Relaxed structures: As2Te3

In As2Te3, a fraction x of the As atoms was replaced by P. Every composition used one cell of 10 atoms with 4 of these sites, and the atoms and the lattice relaxed.

As2Te3 (C2/m), relaxed in LDA (SIESTA):
{"group": "C2/m", "cell": {"a": 13.996, "b": 4.062, "c": 9.757, "beta": 96.82}, "sites": [["As", "4i", 0.1127, 0, 0.4496], ["As", "4i", 0.1987, 0.5, 0.1408], ["Te", "4i", 0.0252, 0.5, 0.2834], ["Te", "4i", 0.1205, 0, 0.9588], ["Te", "4i", 0.2173, 0.5, 0.6579]]}

As3PTe6 (Cm), relaxed in r2SCAN+D3(BJ) (our DFT code):
{"group": "Cm", "cell": {"a": 14.52, "b": 3.983, "c": 9.964, "beta": 94.86}, "sites": [["As", "2a", 0.1173, 0, 0.4385], ["As", "2a", 0.2047, 0.5, 0.1443], ["As", "2a", 0.2942, 0, 0.8608], ["P", "2a", 0.3819, 0.5, 0.5687], ["Te", "2a", 0.034, 0.5, 0.2861], ["Te", "2a", 0.127, 0, 0.9657], ["Te", "2a", 0.2253, 0.5, 0.6603], ["Te", "2a", 0.2793, 0, 0.3365], ["Te", "2a", 0.3726, 0.5, 0.0332], ["Te", "2a", 0.4637, 0, 0.7059]]}

As3PTe6 (Cm), relaxed in rVV10 (our DFT code):
{"group": "Cm", "cell": {"a": 14.484, "b": 4.099, "c": 10.173, "beta": 96.64}, "sites": [["As", "2a", 0.1158, 0, 0.44], ["As", "2a", 0.202, 0.5, 0.1442], ["As", "2a", 0.2955, 0, 0.863], ["P", "2a", 0.3846, 0.5, 0.5685], ["Te", "2a", 0.0294, 0.5, 0.283], ["Te", "2a", 0.1233, 0, 0.9606], ["Te", "2a", 0.224, 0.5, 0.6559], ["Te", "2a", 0.2811, 0, 0.3387], ["Te", "2a", 0.3753, 0.5, 0.0374], ["Te", "2a", 0.469, 0, 0.7087]]}

As3PTe6 (Cm), relaxed in HSE06+D3(BJ) (our DFT code):
{"group": "Cm", "cell": {"a": 13.903, "b": 3.926, "c": 9.608, "beta": 95.5}, "sites": [["As", "2a", 0.1105, 0, 0.4448], ["As", "2a", 0.2024, 0.5, 0.1457], ["As", "2a", 0.297, 0, 0.8598], ["P", "2a", 0.388, 0.5, 0.562], ["Te", "2a", 0.0257, 0.5, 0.2837], ["Te", "2a", 0.1225, 0, 0.9603], ["Te", "2a", 0.2248, 0.5, 0.6553], ["Te", "2a", 0.28, 0, 0.343], ["Te", "2a", 0.3773, 0.5, 0.0383], ["Te", "2a", 0.4718, 0, 0.707]]}

AsPTe3 (Cm), relaxed in rVV10 (our DFT code):
{"group": "Cm", "cell": {"a": 14.473, "b": 4.054, "c": 10.094, "beta": 95.94}, "sites": [["As", "2a", 0.1163, 0, 0.4357], ["As", "2a", 0.2924, 0, 0.8652], ["P", "2a", 0.2032, 0.5, 0.1465], ["P", "2a", 0.3861, 0.5, 0.5689], ["Te", "2a", 0.033, 0.5, 0.2763], ["Te", "2a", 0.1245, 0, 0.973], ["Te", "2a", 0.224, 0.5, 0.6541], ["Te", "2a", 0.2804, 0, 0.3284], ["Te", "2a", 0.37, 0.5, 0.0418], ["Te", "2a", 0.4701, 0, 0.7102]]}

AsPTe3 (Cm), relaxed in HSE06+D3(BJ) (our DFT code):
{"group": "Cm", "cell": {"a": 13.89, "b": 3.881, "c": 9.545, "beta": 94.76}, "sites": [["As", "2a", 0.1111, 0, 0.4398], ["As", "2a", 0.2936, 0, 0.8625], ["P", "2a", 0.2029, 0.5, 0.1485], ["P", "2a", 0.3901, 0.5, 0.5639], ["Te", "2a", 0.0298, 0.5, 0.2757], ["Te", "2a", 0.1236, 0, 0.974], ["Te", "2a", 0.2249, 0.5, 0.6528], ["Te", "2a", 0.2788, 0, 0.3305], ["Te", "2a", 0.3717, 0.5, 0.0424], ["Te", "2a", 0.4733, 0, 0.7099]]}

AsPTe3 (Cm), relaxed in LDA (SIESTA):
{"group": "Cm", "cell": {"a": 13.945, "b": 3.98, "c": 9.638, "beta": 96.05}, "sites": [["As", "2a", 0.1132, 0, 0.4474], ["As", "2a", 0.2985, 0, 0.8625], ["P", "2a", 0.2011, 0.5, 0.1481], ["P", "2a", 0.3845, 0.5, 0.5519], ["Te", "2a", 0.0295, 0.5, 0.2767], ["Te", "2a", 0.1223, 0, 0.9714], ["Te", "2a", 0.2202, 0.5, 0.6545], ["Te", "2a", 0.2836, 0, 0.336], ["Te", "2a", 0.3756, 0.5, 0.0461], ["Te", "2a", 0.4715, 0, 0.7053]]}

AsP3Te6 (Cm), relaxed in r2SCAN+D3(BJ) (our DFT code):
{"group": "Cm", "cell": {"a": 14.517, "b": 3.899, "c": 9.809, "beta": 92.93}, "sites": [["As", "2a", 0.1152, 0, 0.4318], ["P", "2a", 0.2079, 0.5, 0.143], ["P", "2a", 0.291, 0, 0.8605], ["P", "2a", 0.384, 0.5, 0.5768], ["Te", "2a", 0.0358, 0.5, 0.2774], ["Te", "2a", 0.133, 0, 0.9737], ["Te", "2a", 0.2265, 0.5, 0.6704], ["Te", "2a", 0.2778, 0, 0.3254], ["Te", "2a", 0.3665, 0.5, 0.0246], ["Te", "2a", 0.4623, 0, 0.7164]]}

AsP3Te6 (Cm), relaxed in rVV10 (our DFT code):
{"group": "Cm", "cell": {"a": 14.479, "b": 4.011, "c": 9.973, "beta": 95.19}, "sites": [["As", "2a", 0.1151, 0, 0.4354], ["P", "2a", 0.2068, 0.5, 0.144], ["P", "2a", 0.2911, 0, 0.8624], ["P", "2a", 0.3845, 0.5, 0.5739], ["Te", "2a", 0.032, 0.5, 0.275], ["Te", "2a", 0.1302, 0, 0.9685], ["Te", "2a", 0.2234, 0.5, 0.6644], ["Te", "2a", 0.2813, 0, 0.3301], ["Te", "2a", 0.3686, 0.5, 0.0296], ["Te", "2a", 0.467, 0, 0.7168]]}

AsP3Te6 (Cm), relaxed in HSE06+D3(BJ) (our DFT code):
{"group": "Cm", "cell": {"a": 13.883, "b": 3.838, "c": 9.422, "beta": 93.95}, "sites": [["As", "2a", 0.1096, 0, 0.4394], ["P", "2a", 0.2065, 0.5, 0.1458], ["P", "2a", 0.2929, 0, 0.8588], ["P", "2a", 0.3887, 0.5, 0.5689], ["Te", "2a", 0.0288, 0.5, 0.2737], ["Te", "2a", 0.1291, 0, 0.9696], ["Te", "2a", 0.2247, 0.5, 0.6645], ["Te", "2a", 0.2797, 0, 0.3328], ["Te", "2a", 0.3706, 0.5, 0.0286], ["Te", "2a", 0.4694, 0, 0.7178]]}

P2Te3 (C2/m), relaxed in rVV10 (our DFT code):
{"group": "C2/m", "cell": {"a": 14.44, "b": 3.971, "c": 9.955, "beta": 94.78}, "sites": [["P", "4i", 0.1151, 0, 0.4266], ["P", "4i", 0.2084, 0.5, 0.1418], ["Te", "4i", 0.0331, 0.5, 0.2826], ["Te", "4i", 0.1301, 0, 0.969], ["Te", "4i", 0.2234, 0.5, 0.6659]]}

P2Te3 (C2/m), relaxed in HSE06+D3(BJ) (our DFT code):
{"group": "C2/m", "cell": {"a": 13.842, "b": 3.802, "c": 9.394, "beta": 93.55}, "sites": [["P", "4i", 0.1104, 0, 0.4317], ["P", "4i", 0.2071, 0.5, 0.1445], ["Te", "4i", 0.0303, 0.5, 0.2819], ["Te", "4i", 0.1285, 0, 0.9702], ["Te", "4i", 0.2244, 0.5, 0.6639]]}

P2Te3 (C2/m), relaxed in LDA (SIESTA):
{"group": "C2/m", "cell": {"a": 13.887, "b": 3.901, "c": 9.468, "beta": 95.2}, "sites": [["P", "4i", 0.1167, 0, 0.4457], ["P", "4i", 0.2036, 0.5, 0.1446], ["Te", "4i", 0.0323, 0.5, 0.2873], ["Te", "4i", 0.1256, 0, 0.9666], ["Te", "4i", 0.2182, 0.5, 0.661]]}
